Relaxed structures: Pt4SSe3Te4

One point defect at a time was put into Pt4SSe3Te4: Se-on-Pt antisite (site 1 of 4); Se interstitial; Cu interstitial. The perfect cell has 36 atoms. Its lattice was held, and the atoms relaxed.

A neutral Se-on-Pt antisite (site 1 of 4) in Pt4SSe3Te4 (P3m1), 36-atom cell, relaxed in PBE+D3(BJ) (VASP):
{"group": "P31m", "cell": {"a": 6.751, "c": 19.472}, "sites": [["Pt", "1a", 0, 0, 0.2448], ["Pt", "1a", 0, 0, 0.4956], ["Pt", "1a", 0, 0, 0.7472], ["Pt", "2b", "1/3", "2/3", 0.0034], ["Pt", "2b", "1/3", "2/3", 0.2453], ["Pt", "2b", "1/3", "2/3", 0.4956], ["Pt", "2b", "1/3", "2/3", 0.7494], ["S", "3c", 0, 0.335, 0.1882], ["Se", "1a", 0, 0, 0.0065], ["Se", "3c", 0, 0.3344, 0.6847], ["Se", "3c", 0, 0.3571, 0.9338], ["Se", "3c", 0, 0.6675, 0.3062], ["Te", "3c", 0, 0.3333, 0.4221], ["Te", "3c", 0, 0.6521, 0.0809], ["Te", "3c", 0, 0.6666, 0.569], ["Te", "3c", 0, 0.669, 0.8213]]}

A neutral Se interstitial in Pt4SSe3Te4 (P3m1), 36-atom cell, relaxed in PBE+D3(BJ) (VASP):
37
Lattice="5.8467 -3.3756 0 -5.8467 -3.3756 0 0 0 -19.4719" pbc="T T T"
Se 0.063 -4.603 -18.412
Se -1.896 -1.258 -18.417
Se 1.991 -1.227 -18.412
Te 3.951 -2.468 -16.408
Te -3.777 -2.429 -16.228
Te -0.016 -2.429 -16.228
Pt -1.896 -3.748 -14.892
Pt 1.995 -3.513 -14.912
Pt 0.059 -0.138 -14.912
Se 0.169 -4.718 -13.604
Se 1.885 -1.342 -13.604
Se 3.951 -3.792 -13.368
Se -1.896 -2.662 -12.759
Te -1.896 -5.388 -10.714
Te 1.938 -5.423 -10.682
Te 0.116 -2.048 -10.682
Pt 0.031 -6.564 -9.259
Pt -1.896 -3.169 -9.267
Pt 2.023 -3.188 -9.259
Te -3.848 -4.316 -7.877
Te 0.056 -4.316 -7.877
Te 3.951 -4.333 -7.824
Se -1.896 -5.566 -5.761
Se 2.006 -5.554 -5.766
Se 0.048 -2.179 -5.766
Pt 0.057 -6.695 -4.587
Pt -1.896 -3.329 -4.589
Pt 1.997 -3.32 -4.587
S -3.851 -4.461 -3.535
S 0.059 -4.461 -3.535
S -1.896 -1.098 -3.519
Te -3.84 -2.331 -1.54
Te 0.048 -2.331 -1.54
Te 3.95 -2.343 -1.545
Pt -1.896 -3.484 -0.17
Pt 1.999 -3.465 -0.164
Pt 0.055 -0.089 -0.164

A neutral Cu interstitial in Pt4SSe3Te4 (P3m1), 36-atom cell, relaxed in PBE+D3(BJ) (VASP):
{"group": "P31m", "cell": {"a": 6.751, "c": 19.472}, "sites": [["Cu", "1a", 0, 0, 0.626], ["Pt", "1a", 0, 0, 0.0063], ["Pt", "1a", 0, 0, 0.2408], ["Pt", "1a", 0, 0, 0.49], ["Pt", "1a", 0, 0, 0.7585], ["Pt", "2b", "1/3", "2/3", 0.0065], ["Pt", "2b", "1/3", "2/3", 0.2407], ["Pt", "2b", "1/3", "2/3", 0.4875], ["Pt", "2b", "1/3", "2/3", 0.7569], ["S", "3c", 0, 0.3333, 0.185], ["Se", "3c", 0, 0.3335, 0.9422], ["Se", "3c", 0, 0.3407, 0.6911], ["Se", "3c", 0, 0.6659, 0.3023], ["Te", "3c", 0, 0.3309, 0.4148], ["Te", "3c", 0, 0.6513, 0.5634], ["Te", "3c", 0, 0.6656, 0.829], ["Te", "3c", 0, 0.6668, 0.0783]]}
